Relaxed structures: Zr3GaO

Films of Zr3GaO with (100) faces were cut to different thicknesses. Each has the bulk's composition, and bare surfaces. Indices refer to the conventional cell of the ordered crystal (Cmcm). The in-plane lattice was held at the bulk's, and all atoms relaxed.

The (100) surface of Zr3GaO (Cmcm), 3.5 Å film, relaxed in r2SCAN:
20
Lattice="11.1842 0 0 0 8.7087 0 0 0 14.7319" pbc="T T F"
Zr 9.224 0.458 6.229
Zr 9.224 3.897 6.229
Zr 1.96 4.812 6.229
Zr 1.96 8.251 6.229
Ga 3.041 2.177 6.433
Ga 8.143 6.532 6.433
O 0 0 6.687
O 0 4.354 6.687
Zr 0.346 2.177 7.368
Zr 5.938 2.177 7.364
Zr 5.247 6.532 7.364
Zr 10.839 6.532 7.368
O 5.592 0 8.045
O 5.592 4.354 8.045
Ga 8.633 2.177 8.299
Ga 2.551 6.532 8.299
Zr 3.632 0.458 8.503
Zr 3.632 3.897 8.503
Zr 7.552 4.812 8.503
Zr 7.552 8.251 8.503

The (100) surface of Zr3GaO (Cmcm), 3.5 Å film, relaxed in PBEsol:
20
Lattice="11.0201 0 0 0 8.6535 0 0 0 14.7319" pbc="T T F"
Zr 9.052 0.487 6.268
Zr 9.052 3.839 6.268
Zr 1.968 4.814 6.268
Zr 1.968 8.166 6.268
Ga 3.046 2.163 6.371
Ga 7.974 6.49 6.371
O 0 0 6.689
O 0 4.327 6.689
Zr 0.383 2.163 7.313
Zr 10.637 6.49 7.313
Zr 5.893 2.163 7.419
Zr 5.127 6.49 7.419
O 5.51 0 8.043
O 5.51 4.327 8.043
Ga 8.556 2.163 8.361
Ga 2.464 6.49 8.361
Zr 3.542 0.487 8.464
Zr 3.542 3.839 8.464
Zr 7.478 4.814 8.464
Zr 7.478 8.166 8.464

The (100) surface of Zr3GaO (Cmcm), 5.2 Å film, relaxed in r2SCAN:
30
Lattice="11.1842 0 0 0 8.7087 0 0 0 16.4637" pbc="T T F"
Ga 2.675 2.177 6.315
Ga 8.509 6.532 6.315
Zr 9.71 0.417 6.666
Zr 5.994 2.177 6.684
Zr 9.71 3.937 6.666
Zr 1.474 4.771 6.666
Zr 5.191 6.532 6.684
Zr 1.474 8.292 6.666
O 5.592 0 6.775
O 5.592 4.354 6.775
O 0 0 8.232
Zr 3.957 0.43 8.232
Zr 0.65 2.177 8.232
Ga 8.249 2.177 8.232
Zr 3.957 3.924 8.232
O 0 4.354 8.232
Zr 7.227 4.784 8.232
Ga 2.935 6.532 8.232
Zr 10.534 6.532 8.232
Zr 7.227 8.279 8.232
O 5.592 0 9.688
O 5.592 4.354 9.688
Zr 9.71 0.417 9.798
Zr 5.994 2.177 9.78
Zr 9.71 3.937 9.798
Zr 1.474 4.771 9.798
Zr 5.191 6.532 9.78
Zr 1.474 8.292 9.798
Ga 2.675 2.177 10.148
Ga 8.509 6.532 10.148

The (100) surface of Zr3GaO (Cmcm), 5.2 Å film, relaxed in PBEsol:
30
Lattice="11.0201 0 0 0 8.6535 0 0 0 16.4637" pbc="T T F"
Ga 2.636 2.163 6.328
Ga 8.384 6.49 6.328
Zr 9.575 0.416 6.678
Zr 5.892 2.163 6.699
Zr 9.575 3.91 6.678
Zr 1.445 4.743 6.678
Zr 5.128 6.49 6.699
Zr 1.445 8.237 6.678
O 5.51 0 6.765
O 5.51 4.327 6.765
O 0 0 8.232
Zr 3.9 0.423 8.232
Zr 0.619 2.163 8.232
Ga 8.129 2.163 8.232
Zr 3.9 3.904 8.232
O 0 4.327 8.232
Zr 7.12 4.75 8.232
Ga 2.891 6.49 8.232
Zr 10.401 6.49 8.232
Zr 7.12 8.231 8.232
O 5.51 0 9.699
O 5.51 4.327 9.699
Zr 9.575 0.416 9.785
Zr 5.892 2.163 9.765
Zr 9.575 3.91 9.785
Zr 1.445 4.743 9.785
Zr 5.128 6.49 9.765
Zr 1.445 8.237 9.785
Ga 2.636 2.163 10.136
Ga 8.384 6.49 10.136

The (100) surface of Zr3GaO (Cmcm), 6.9 Å film, relaxed in r2SCAN:
40
Lattice="11.1842 0 0 0 8.7087 0 0 0 18.1956" pbc="T T F"
Ga 2.648 2.177 6.366
Ga 8.536 6.532 6.366
Zr 5.996 2.177 6.587
Zr 5.189 6.532 6.587
O 5.592 0 6.737
Zr 9.744 0.34 6.702
Zr 9.744 4.014 6.702
O 5.592 4.354 6.737
Zr 1.44 4.694 6.702
Zr 1.44 8.369 6.702
Zr 3.975 0.454 8.15
Ga 8.312 2.177 8.055
Zr 3.975 3.901 8.15
Zr 7.209 4.808 8.15
Ga 2.872 6.532 8.055
Zr 7.209 8.255 8.15
O 0 0 8.342
O 0 4.354 8.342
Zr 0.591 2.177 8.374
Zr 10.593 6.532 8.374
Zr 6.183 2.177 9.821
Zr 5.001 6.532 9.821
O 5.592 0 9.854
O 5.592 4.354 9.854
Zr 9.567 0.454 10.046
Zr 9.567 3.901 10.046
Zr 1.617 4.808 10.046
Zr 1.617 8.255 10.046
Ga 2.72 2.177 10.141
Ga 8.464 6.532 10.141
O 0 0 11.458
Zr 4.152 0.34 11.494
Zr 4.152 4.014 11.494
O 0 4.354 11.458
Zr 7.033 4.694 11.494
Zr 7.033 8.369 11.494
Zr 0.404 2.177 11.609
Zr 10.781 6.532 11.609
Ga 8.24 2.177 11.829
Ga 2.944 6.532 11.829

The (100) surface of Zr3GaO (Cmcm), 6.9 Å film, relaxed in PBEsol:
40
Lattice="11.0201 0 0 0 8.6535 0 0 0 18.1956" pbc="T T F"
Ga 2.589 2.163 6.377
Ga 8.431 6.49 6.377
Zr 5.921 2.163 6.596
Zr 5.099 6.49 6.596
O 5.51 0 6.72
Zr 9.61 0.345 6.731
Zr 9.61 3.982 6.731
O 5.51 4.327 6.72
Zr 1.41 4.671 6.731
Zr 1.41 8.309 6.731
Zr 3.921 0.452 8.147
Ga 8.198 2.163 8.099
Zr 3.921 3.875 8.147
Zr 7.099 4.778 8.147
Ga 2.822 6.49 8.099
Zr 7.099 8.202 8.147
O 0 0 8.367
Zr 0.55 2.163 8.384
O 0 4.327 8.367
Zr 10.47 6.49 8.384
O 5.51 0 9.829
Zr 6.06 2.163 9.812
O 5.51 4.327 9.829
Zr 4.96 6.49 9.812
Zr 9.431 0.452 10.049
Zr 9.431 3.875 10.049
Zr 1.589 4.778 10.049
Zr 1.589 8.202 10.049
Ga 2.688 2.163 10.096
Ga 8.332 6.49 10.096
O 0 0 11.476
Zr 4.1 0.345 11.465
Zr 4.1 3.982 11.465
O 0 4.327 11.476
Zr 6.92 4.671 11.465
Zr 6.92 8.309 11.465
Zr 0.411 2.163 11.599
Zr 10.609 6.49 11.599
Ga 8.099 2.163 11.819
Ga 2.921 6.49 11.819
